Relaxed structures: BaFe2OS2

Films of BaFe2OS2 with (100) faces were cut to different thicknesses. Each has the bulk's composition, and bare surfaces. Indices refer to the conventional cell of the ordered crystal (Pmmn). The in-plane lattice was held at the bulk's, and all atoms relaxed.

BaFe2OS2 (Pmmn), spin-polarized, relaxed in PBEsol (Quantum ESPRESSO):
{"group": "Pmmn", "origin": 2, "cell": {"a": 3.863, "b": 9.447, "c": 6.469}, "sites": [["Ba", "2b", 0.25, 0.75, 0.4977], ["Fe", "4e", 0.25, 0.0671, 0.1127], ["O", "2a", 0.25, 0.25, 0.2296], ["S", "4e", 0.25, 0.0429, 0.7573]]}

The (100) surface of BaFe2OS2 (Pmmn), 3.8 Å film, spin-polarized, relaxed in PBEsol (Quantum ESPRESSO):
12
Lattice="9.448 0 0 0 6.4693 0 0 0 14.9168" pbc="T T F"
O 0 4.949 6.228
S 2.365 1.443 6.487
S 7.083 1.443 6.487
Fe 1.259 6.097 6.851
Fe 8.189 6.097 6.851
Ba 4.724 3.422 7.126
Ba 0 3.047 7.791
Fe 3.465 0.372 8.066
Fe 5.983 0.372 8.066
S 2.359 5.026 8.43
S 7.089 5.026 8.43
O 4.724 1.52 8.689

The (100) surface of BaFe2OS2 (Pmmn), 5.8 Å film, spin-polarized, relaxed in PBEsol (Quantum ESPRESSO):
18
Lattice="9.448 0 0 0 6.4693 0 0 0 16.8336" pbc="T T F"
Ba 4.724 3.12 6.406
S 2.143 1.439 6.469
S 7.305 1.439 6.469
O 0 4.926 6.726
Fe 1.394 5.957 7.219
Fe 8.054 5.957 7.219
Fe 3.084 0.783 8.417
Fe 6.364 0.783 8.417
O 4.724 1.698 8.417
Ba 0 2.888 8.417
S 3.023 4.919 8.417
S 6.425 4.919 8.417
Fe 1.394 5.957 9.615
Fe 8.054 5.957 9.615
O 0 4.926 10.108
S 2.143 1.439 10.365
S 7.305 1.439 10.365
Ba 4.724 3.12 10.427

The (100) surface of BaFe2OS2 (Pmmn), 7.7 Å film, spin-polarized, relaxed in PBEsol (Quantum ESPRESSO):
24
Lattice="9.448 0 0 0 6.4693 0 0 0 18.7504" pbc="T T F"
S 2.171 1.485 6.567
S 7.277 1.485 6.567
Ba 4.724 3.09 6.579
O 0 4.972 6.612
Fe 1.357 6.029 7.138
Fe 8.091 6.029 7.138
Ba 0 2.991 8.192
S 2.844 4.896 8.359
S 6.604 4.896 8.359
Fe 3.059 0.728 8.566
Fe 6.389 0.728 8.566
O 4.724 1.62 8.58
O 0 4.849 10.17
Fe 1.665 5.742 10.184
Fe 7.783 5.742 10.184
S 1.88 1.573 10.392
S 7.568 1.573 10.392
Ba 4.724 3.478 10.558
Fe 3.367 0.44 11.612
Fe 6.081 0.44 11.612
O 4.724 1.497 12.139
Ba 0 3.38 12.171
S 2.553 4.984 12.183
S 6.895 4.984 12.183
